Relaxed structures: InAlSe2

In InAlSe2, every Se atom was replaced by S or Te. Each began in the structure of InAlSe2, and the atoms and the lattice relaxed within its symmetry.

InAlSe2 (Pnma), relaxed in PBEsol (our DFT code):
{"group": "Pnma", "cell": {"a": 7.92, "b": 3.835, "c": 13.829}, "sites": [["Al", "4c", 0.0025, 0.75, 0.5947], ["In", "4c", 0.0905, 0.25, 0.8512], ["Se", "4c", 0.1328, 0.25, 0.2572], ["Se", "4c", 0.1803, 0.25, 0.5509]]}

InAlSe2 (Pnma), relaxed in LDA (VASP):
{"group": "Pnma", "cell": {"a": 7.763, "b": 3.811, "c": 13.6}, "sites": [["Al", "4c", 0.005, 0.75, 0.5964], ["In", "4c", 0.0895, 0.25, 0.8534], ["Se", "4c", 0.1346, 0.25, 0.254], ["Se", "4c", 0.1835, 0.25, 0.5501]]}

InAlSe2 (Pnma), relaxed in r2SCAN (our DFT code):
{"group": "Pnma", "cell": {"a": 8.225, "b": 3.874, "c": 14.181}, "sites": [["Al", "4c", 0.0003, 0.25, 0.4077], ["In", "4c", 0.0746, 0.25, 0.8472], ["Se", "4c", 0.1297, 0.25, 0.2642], ["Se", "4c", 0.1696, 0.25, 0.5518]]}

InAlS2 (Pnma), relaxed in PBEsol (our DFT code):
{"group": "Pnma", "cell": {"a": 7.689, "b": 3.681, "c": 12.996}, "sites": [["Al", "4c", 0.0018, 0.25, 0.402], ["In", "4c", 0.0617, 0.25, 0.8591], ["S", "4c", 0.1435, 0.25, 0.2576], ["S", "4c", 0.164, 0.25, 0.5544]]}

InAlS2 (Pnma), relaxed in LDA (VASP):
{"group": "Pnma", "cell": {"a": 7.545, "b": 3.659, "c": 12.744}, "sites": [["Al", "4c", 0.0009, 0.75, 0.6001], ["In", "4c", 0.0601, 0.25, 0.8626], ["S", "4c", 0.1461, 0.25, 0.2541], ["S", "4c", 0.1664, 0.25, 0.5538]]}

InAlS2 (Pnma), relaxed in r2SCAN (our DFT code):
{"group": "Pnma", "cell": {"a": 8.029, "b": 3.721, "c": 13.245}, "sites": [["Al", "4c", 0.0032, 0.25, 0.4045], ["In", "4c", 0.048, 0.25, 0.8563], ["S", "4c", 0.1343, 0.25, 0.2622], ["S", "4c", 0.1546, 0.25, 0.5548]]}

InAlTe2 (Pnma), relaxed in LDA (CP2K):
{"group": "Pnma", "cell": {"a": 8.188, "b": 4.324, "c": 13.522}, "sites": [["Al", "4c", 0.0425, 0.75, 0.5981], ["In", "4c", 0.2289, 0.25, 0.8305], ["Te", "4c", 0.0326, 0.25, 0.2184], ["Te", "4c", 0.2057, 0.25, 0.5317]]}

InAlS2 (Pnma), held on the lattice of InAlSe2, relaxed in PBEsol (our DFT code):
{"group": "Pnma", "cell": {"a": 7.92, "b": 3.834, "c": 13.83}, "sites": [["Al", "4c", 0.0013, 0.25, 0.409], ["In", "4c", 0.0752, 0.25, 0.8411], ["S", "4c", 0.1242, 0.25, 0.2682], ["S", "4c", 0.1562, 0.25, 0.5526]]}

InAlS2 (Pnma), held on the lattice of InAlSe2, relaxed in LDA (CP2K):
{"group": "Pnma", "cell": {"a": 7.799, "b": 3.805, "c": 13.706}, "sites": [["Al", "4c", 0.0029, 0.25, 0.4084], ["In", "4c", 0.0663, 0.25, 0.8427], ["S", "4c", 0.1301, 0.25, 0.2681], ["S", "4c", 0.1563, 0.25, 0.5534]]}
